Relaxed structures: NiCO3

A uniaxial stress strained NiCO3 along [11-20]. Positive strain is tensile. The atoms and the rest of the lattice relaxed, so that the only stress is the imposed one.

NiCO3 (R-3c), -1% uniaxial strain along [11-20], spin-polarized, relaxed in r2SCAN (VASP):
{"group": "C2/c", "cell": {"a": 7.984, "b": 4.551, "c": 5.557, "beta": 118.36}, "sites": [["C", "4e", 0, 0.2497, 0.75], ["Ni", "4d", 0.25, 0.25, 0.5], ["O", "4e", 0, 0.0334, 0.25], ["O", "8f", 0.1401, 0.3907, 0.7501]]}

NiCO3 (R-3c), -1% uniaxial strain along [11-20], spin-polarized, relaxed in PBEsol (VASP):
{"group": "C2/c", "cell": {"a": 7.946, "b": 4.529, "c": 5.51, "beta": 118.46}, "sites": [["C", "4e", 0, 0.2497, 0.25], ["Ni", "4c", 0.25, 0.25, 0], ["O", "4e", 0, 0.0357, 0.75], ["O", "8f", 0.1412, 0.3918, 0.25]]}

NiCO3 (R-3c), +1% uniaxial strain along [11-20], spin-polarized, relaxed in r2SCAN (VASP):
{"group": "C2/c", "cell": {"a": 7.941, "b": 4.643, "c": 5.539, "beta": 118.78}, "sites": [["C", "4e", 0, 0.2498, 0.75], ["Ni", "4d", 0.25, 0.25, 0.5], ["O", "4e", 0, 0.4722, 0.25], ["O", "8f", 0.1404, 0.1103, 0.7498]]}

NiCO3 (R-3c), +1% uniaxial strain along [11-20], spin-polarized, relaxed in PBEsol (VASP):
{"group": "C2/c", "cell": {"a": 7.902, "b": 4.621, "c": 5.492, "beta": 118.91}, "sites": [["C", "4e", 0, 0.2502, 0.25], ["Ni", "4c", 0.25, 0.25, 0], ["O", "4e", 0, 0.03, 0.75], ["O", "8f", 0.1416, 0.3909, 0.2499]]}

NiCO3 (R-3c), +2% uniaxial strain along [11-20], spin-polarized, relaxed in r2SCAN (VASP):
{"group": "C2/c", "cell": {"a": 7.92, "b": 4.689, "c": 5.531, "beta": 118.98}, "sites": [["C", "4e", 0, 0.2497, 0.75], ["Ni", "4d", 0.25, 0.25, 0.5], ["O", "4e", 0, 0.4748, 0.25], ["O", "8f", 0.1406, 0.1109, 0.7496]]}

NiCO3 (R-3c), +2% uniaxial strain along [11-20], spin-polarized, relaxed in PBEsol (VASP):
{"group": "C2/c", "cell": {"a": 7.881, "b": 4.666, "c": 5.483, "beta": 119.12}, "sites": [["C", "4e", 0, 0.2503, 0.75], ["Ni", "4d", 0.25, 0.25, 0.5], ["O", "4e", 0, 0.0274, 0.25], ["O", "8f", 0.1417, 0.3902, 0.7497]]}

NiCO3 (R-3c), +2% uniaxial strain along [11-20], other dimensions held, spin-polarized, relaxed in r2SCAN (VASP):
{"group": "C2/c", "cell": {"a": 7.963, "b": 4.689, "c": 5.548, "beta": 118.58}, "sites": [["C", "4e", 0, 0.25, 0.75], ["Ni", "4d", 0.25, 0.25, 0.5], ["O", "4e", 0, 0.4744, 0.25], ["O", "8f", 0.1401, 0.1112, 0.7497]]}

NiCO3 (R-3c), +2% uniaxial strain along [11-20], other dimensions held, spin-polarized, relaxed in PBEsol (VASP):
{"group": "C2/c", "cell": {"a": 7.924, "b": 4.666, "c": 5.501, "beta": 118.7}, "sites": [["C", "4e", 0, 0.25, 0.75], ["Ni", "4d", 0.25, 0.25, 0.5], ["O", "4e", 0, 0.4722, 0.25], ["O", "8f", 0.1412, 0.1101, 0.7498]]}
